Monoclinic Sr2FeCuO4 from first principles

Sr2FeCuO4 was built from SrCuO2 (Cmcm) by making a 2 + 2 superlattice of Cu and Fe (001) planes.

The geometry is from r2SCAN (our DFT code, 500 eV cutoff) under symmetry constraints. Single-point runs followed with the hybrid HSE06 (our DFT code). Values from PBEsol (our DFT code) follow a separate relaxation.

Computing times, on virtual CPUs of a shared AMD EPYC server
Method | k-points | One run
r2SCAN (our DFT code) | 7×3×7 | 2.1 min on 2 CPUs
r2SCAN (VASP) | 7×3×7 | not given
PBEsol (our DFT code) | 7×3×7 | 2.6 min on 1 CPU
r2SCAN+rVV10 (our DFT code) | 7×3×7 | 86 s on 2 CPUs
HISS (our DFT code) | 4×2×4 | 95 s on 4 CPUs
HSE06 (our DFT code) | 7×3×7 | 68 s on 16 CPUs
One run is the wall time to compute the 16-atom cell from scratch, at fixed geometry with those k-points, plus any analysis of its bands, orbitals and charges, which differs between methods.

Bulk Sr2FeCuO4 (2 + 2 superlattice) was computed with parallel spins. At its relaxed geometry under PBEsol, one antiparallel start ends about 40 meV per magnetic atom lower, so the moment, gap and stability given are not the ground state's.

Band gap (eV): r2SCAN gives 0.97, HSE06 gives 1.85, PBEsol gives 0.06
Formation energy (eV/atom): r2SCAN gives −2.100, PBEsol gives −1.912
Spin moment per atom (μB): r2SCAN gives 0.38, HSE06 gives 0.38, PBEsol gives 0.38
Volume per atom (Å³): r2SCAN gives 15.04, PBEsol gives 14.77

In r2SCAN the valence edge is mainly Cu d. The hybrid HISS in our DFT code disagrees on the band gap, giving 2.39 eV. PBEsol+DMFT in the program w2dynamics has no result, as its Monte Carlo chains stayed in different states.

At 0 K, the machine-learned potential MACE-MPA-0 finds no imaginary vibration in a supercell of 32 atoms.

The crystal is monoclinic, C2/m (No. 12), with a = 15.510 Å, b = 3.627 Å, c = 8.556 Å, β = 91.2°. Its sites are O 4i (0.3213, 0, 0.375), 4i (0.6783, 0, 0.118), 4i (0.5580, 0, 0.406), 4i (0.4437, 0, 0.168); Fe 4i (0.4372, 0, 0.379); Cu 4i (0.5589, 0, 0.122); Sr 4i (0.1650, 0, 0.357), 4i (0.8369, 0, 0.113).